Relaxed structures: GaSb3STe5

Hydrostatic pressure was applied to GaSb3STe5. The atoms and the lattice relaxed at each pressure.

GaSb3STe5 (R3m), at 1 GPa, relaxed in r2SCAN+rVV10:
{"group": "R3m", "cell": {"a": 4.127, "c": 58.746}, "sites": [["Ga", "3a", 0, 0, 0.1985], ["S", "3a", 0, 0, 0.3929], ["Sb", "3a", 0, 0, 0.3015], ["Sb", "3a", 0, 0, 0.7042], ["Sb", "3a", 0, 0, 0.8002], ["Te", "3a", 0, 0, 0.0037], ["Te", "3a", 0, 0, 0.1039], ["Te", "3a", 0, 0, 0.5016], ["Te", "3a", 0, 0, 0.6049], ["Te", "3a", 0, 0, 0.8885]]}

GaSb3STe5 (R3m), at 1 GPa, relaxed in rVV10:
{"group": "R3m", "cell": {"a": 4.229, "c": 58.472}, "sites": [["Ga", "3a", 0, 0, 0.1992], ["S", "3a", 0, 0, 0.3943], ["Sb", "3a", 0, 0, 0.3008], ["Sb", "3a", 0, 0, 0.7049], ["Sb", "3a", 0, 0, 0.7992], ["Te", "3a", 0, 0, 0.0039], ["Te", "3a", 0, 0, 0.1024], ["Te", "3a", 0, 0, 0.5014], ["Te", "3a", 0, 0, 0.6037], ["Te", "3a", 0, 0, 0.8901]]}

GaSb3STe5 (R3m), at 2 GPa, relaxed in r2SCAN+rVV10:
{"group": "R3m", "cell": {"a": 4.107, "c": 57.964}, "sites": [["Ga", "3a", 0, 0, 0.8013], ["S", "3a", 0, 0, 0.6064], ["Sb", "3a", 0, 0, 0.2], ["Sb", "3a", 0, 0, 0.2956], ["Sb", "3a", 0, 0, 0.6988], ["Te", "3a", 0, 0, 0.1108], ["Te", "3a", 0, 0, 0.3958], ["Te", "3a", 0, 0, 0.4982], ["Te", "3a", 0, 0, 0.8967], ["Te", "3a", 0, 0, 0.9963]]}

GaSb3STe5 (R3m), at 2 GPa, relaxed in rVV10:
{"group": "R3m", "cell": {"a": 4.205, "c": 57.857}, "sites": [["Ga", "3a", 0, 0, 0.8007], ["S", "3a", 0, 0, 0.6052], ["Sb", "3a", 0, 0, 0.2009], ["Sb", "3a", 0, 0, 0.2949], ["Sb", "3a", 0, 0, 0.6995], ["Te", "3a", 0, 0, 0.1095], ["Te", "3a", 0, 0, 0.3968], ["Te", "3a", 0, 0, 0.4984], ["Te", "3a", 0, 0, 0.898], ["Te", "3a", 0, 0, 0.996]]}

GaSb3STe5 (R3m), at 4 GPa, relaxed in r2SCAN+rVV10:
{"group": "R3m", "cell": {"a": 4.07, "c": 56.861}, "sites": [["Ga", "3a", 0, 0, 0.8012], ["S", "3a", 0, 0, 0.6054], ["Sb", "3a", 0, 0, 0.2003], ["Sb", "3a", 0, 0, 0.2952], ["Sb", "3a", 0, 0, 0.6993], ["Te", "3a", 0, 0, 0.11], ["Te", "3a", 0, 0, 0.3969], ["Te", "3a", 0, 0, 0.498], ["Te", "3a", 0, 0, 0.8976], ["Te", "3a", 0, 0, 0.9962]]}

GaSb3STe5 (R3m), at 4 GPa, relaxed in rVV10:
{"group": "R3m", "cell": {"a": 4.16, "c": 56.976}, "sites": [["Ga", "3a", 0, 0, 0.8007], ["S", "3a", 0, 0, 0.6044], ["Sb", "3a", 0, 0, 0.201], ["Sb", "3a", 0, 0, 0.2947], ["Sb", "3a", 0, 0, 0.6998], ["Te", "3a", 0, 0, 0.109], ["Te", "3a", 0, 0, 0.3976], ["Te", "3a", 0, 0, 0.4981], ["Te", "3a", 0, 0, 0.8986], ["Te", "3a", 0, 0, 0.996]]}
